Relaxed structures: Ca3SiO

In Ca3SiO, one Ca atom in 18 (11-fold site) was replaced by Na or In. All runs used one cell of 30 atoms, in which the atoms and the lattice relaxed.

Ca3SiO (Imma), relaxed in vdW-DF3-opt1 (Quantum ESPRESSO):
{"group": "Imma", "cell": {"a": 6.579, "b": 9.309, "c": 6.605}, "sites": [["Ca", "4e", 0, 0.25, 0.0371], ["Ca", "8g", 0.25, 0.0189, 0.75], ["O", "4a", 0, 0, 0], ["Si", "4e", 0, 0.25, 0.5008]]}

Ca3SiO (Imma), relaxed in HISS (our DFT code):
{"group": "Imma", "cell": {"a": 6.635, "b": 9.386, "c": 6.65}, "sites": [["Ca", "4e", 0, 0.25, 0.9704], ["Ca", "8g", 0.25, 0.015, 0.25], ["O", "4a", 0, 0, 0], ["Si", "4e", 0, 0.25, 0.4996]]}

Ca3SiO (Imma), relaxed in HSE06 (our DFT code):
{"group": "Imma", "cell": {"a": 6.645, "b": 9.4, "c": 6.665}, "sites": [["Ca", "4e", 0, 0.25, 0.0347], ["Ca", "8g", 0.25, 0.0176, 0.75], ["O", "4a", 0, 0, 0], ["Si", "4e", 0, 0.25, 0.5006]]}

Na substituting for Ca (11-fold site) in Ca3SiO (Imma), 1 in 18, relaxed in r2SCAN (our DFT code):
{"group": "Imm2", "cell": {"a": 9.31, "b": 19.969, "c": 6.653}, "sites": [["Ca", "2b", 0, 0.5, 0.7688], ["Ca", "4d", 0, 0.1689, 0.7687], ["Ca", "4d", 0, 0.3375, 0.2338], ["Ca", "8e", 0.2319, 0.0821, 0.4963], ["Ca", "8e", 0.2415, 0.25, 0.5001], ["Ca", "8e", 0.2495, 0.0818, 0.0027], ["Na", "2a", 0, 0, 0.2312], ["O", "4c", 0.2457, 0.5, 0.7509], ["O", "8e", 0.2483, 0.1659, 0.7498], ["Si", "2a", 0, 0, 0.7508], ["Si", "2b", 0, 0.5, 0.2513], ["Si", "4d", 0, 0.1713, 0.2489], ["Si", "4d", 0, 0.3334, 0.7489]]}

Na substituting for Ca (11-fold site) in Ca3SiO (Imma), 1 in 18, relaxed in PBEsol (our DFT code):
{"group": "Imm2", "cell": {"a": 9.245, "b": 19.808, "c": 6.601}, "sites": [["Ca", "2b", 0, 0.5, 0.7736], ["Ca", "4d", 0, 0.1688, 0.7732], ["Ca", "4d", 0, 0.3374, 0.2297], ["Ca", "8e", 0.2301, 0.0822, 0.4963], ["Ca", "8e", 0.2395, 0.2501, 0.5002], ["Ca", "8e", 0.2477, 0.4182, 0.5024], ["Na", "2a", 0, 0, 0.2264], ["O", "4c", 0.2451, 0.5, 0.7511], ["O", "8e", 0.2485, 0.1659, 0.7498], ["Si", "2a", 0, 0, 0.7508], ["Si", "2b", 0, 0.5, 0.2518], ["Si", "4d", 0, 0.1715, 0.2488], ["Si", "4d", 0, 0.3335, 0.7486]]}

Na substituting for Ca (11-fold site) in Ca3SiO (Imma), 1 in 18, relaxed in vdW-DF3-opt1 (Quantum ESPRESSO):
{"group": "Imm2", "cell": {"a": 9.247, "b": 19.8, "c": 6.598}, "sites": [["Ca", "2b", 0, 0.5, 0.7738], ["Ca", "4d", 0, 0.1689, 0.7734], ["Ca", "4d", 0, 0.3374, 0.2294], ["Ca", "8e", 0.2298, 0.0823, 0.4965], ["Ca", "8e", 0.2393, 0.2501, 0.5], ["Ca", "8e", 0.2478, 0.4181, 0.5024], ["Na", "2a", 0, 0, 0.2264], ["O", "4c", 0.2455, 0.5, 0.7513], ["O", "8e", 0.2485, 0.1659, 0.7497], ["Si", "2a", 0, 0, 0.7509], ["Si", "2b", 0, 0.5, 0.2517], ["Si", "4d", 0, 0.1714, 0.2487], ["Si", "4d", 0, 0.3335, 0.7485]]}

Na substituting for Ca (11-fold site) in Ca3SiO (Imma), 1 in 18, relaxed in r2SCAN+D4 (our DFT code):
{"group": "Imm2", "cell": {"a": 9.294, "b": 19.913, "c": 6.635}, "sites": [["Ca", "2b", 0, 0.5, 0.7674], ["Ca", "4d", 0, 0.169, 0.7676], ["Ca", "4d", 0, 0.3375, 0.2346], ["Ca", "8e", 0.2323, 0.0821, 0.4964], ["Ca", "8e", 0.242, 0.25, 0.5], ["Ca", "8e", 0.2489, 0.0818, 0.0027], ["Na", "2a", 0, 0, 0.2322], ["O", "4c", 0.2459, 0.5, 0.7509], ["O", "8e", 0.2483, 0.1659, 0.7498], ["Si", "2a", 0, 0, 0.7511], ["Si", "2b", 0, 0.5, 0.2512], ["Si", "4d", 0, 0.1713, 0.2491], ["Si", "4d", 0, 0.3335, 0.7492]]}

Na substituting for Ca (11-fold site) in Ca3SiO (Imma), 1 in 18, relaxed in HSE06 (our DFT code):
{"group": "Imm2", "cell": {"a": 9.334, "b": 19.981, "c": 6.659}, "sites": [["Ca", "2b", 0, 0.5, 0.7657], ["Ca", "4d", 0, 0.1689, 0.7653], ["Ca", "4d", 0, 0.3375, 0.236], ["Ca", "8e", 0.2332, 0.082, 0.4965], ["Ca", "8e", 0.2429, 0.25, 0.5], ["Ca", "8e", 0.2482, 0.0817, 0.0027], ["Na", "2a", 0, 0, 0.2335], ["O", "4c", 0.2451, 0.5, 0.7508], ["O", "8e", 0.2482, 0.1659, 0.7498], ["Si", "2a", 0, 0, 0.7513], ["Si", "2b", 0, 0.5, 0.2513], ["Si", "4d", 0, 0.1713, 0.2494], ["Si", "4d", 0, 0.3334, 0.7496]]}

In substituting for Ca (11-fold site) in Ca3SiO (Imma), 1 in 18, spin-polarized, relaxed in r2SCAN (our DFT code):
{"group": "Imm2", "cell": {"a": 9.448, "b": 19.821, "c": 6.665}, "sites": [["Ca", "2b", 0, 0.5, 0.8034], ["Ca", "4d", 0, 0.169, 0.7958], ["Ca", "4d", 0, 0.3383, 0.2038], ["Ca", "8e", 0.2152, 0.0812, 0.4977], ["Ca", "8e", 0.2281, 0.4171, 0.5032], ["Ca", "8e", 0.2286, 0.2488, 0.4949], ["In", "2a", 0, 0, 0.1843], ["O", "4c", 0.235, 0.5, 0.7521], ["O", "8e", 0.249, 0.166, 0.7483], ["Si", "2a", 0, 0, 0.7775], ["Si", "2b", 0, 0.5, 0.2564], ["Si", "4d", 0, 0.1667, 0.2535], ["Si", "4d", 0, 0.3309, 0.746]]}

In substituting for Ca (11-fold site) in Ca3SiO (Imma), 1 in 18, spin-polarized, relaxed in PBEsol (our DFT code) (doubtful):
{"group": "Imm2", "cell": {"a": 9.361, "b": 19.702, "c": 6.602}, "sites": [["Ca", "2b", 0, 0.5, 0.801], ["Ca", "4d", 0, 0.1696, 0.7936], ["Ca", "4d", 0, 0.3378, 0.2063], ["Ca", "8e", 0.2163, 0.0816, 0.4975], ["Ca", "8e", 0.2296, 0.249, 0.4956], ["Ca", "8e", 0.2306, 0.4172, 0.5027], ["In", "2a", 0, 0, 0.189], ["O", "4c", 0.2351, 0.5, 0.7524], ["O", "8e", 0.2487, 0.166, 0.7484], ["Si", "2a", 0, 0, 0.7737], ["Si", "2b", 0, 0.5, 0.257], ["Si", "4d", 0, 0.1682, 0.2529], ["Si", "4d", 0, 0.3312, 0.7459]]}

In substituting for Ca (11-fold site) in Ca3SiO (Imma), 1 in 18, spin-polarized, relaxed in r2SCAN+D4 (our DFT code):
{"group": "Imm2", "cell": {"a": 9.422, "b": 19.768, "c": 6.649}, "sites": [["Ca", "2a", 0, 0, 0.1971], ["Ca", "4d", 0, 0.1617, 0.7958], ["Ca", "4d", 0, 0.331, 0.2047], ["Ca", "8e", 0.2155, 0.4188, 0.5021], ["Ca", "8e", 0.2283, 0.0829, 0.4968], ["Ca", "8e", 0.2289, 0.2512, 0.5051], ["In", "2b", 0, 0.5, 0.8154], ["O", "4c", 0.2353, 0, 0.2479], ["O", "8e", 0.249, 0.334, 0.2517], ["Si", "2a", 0, 0, 0.7439], ["Si", "2b", 0, 0.5, 0.2229], ["Si", "4d", 0, 0.169, 0.2538], ["Si", "4d", 0, 0.3334, 0.7466]]}
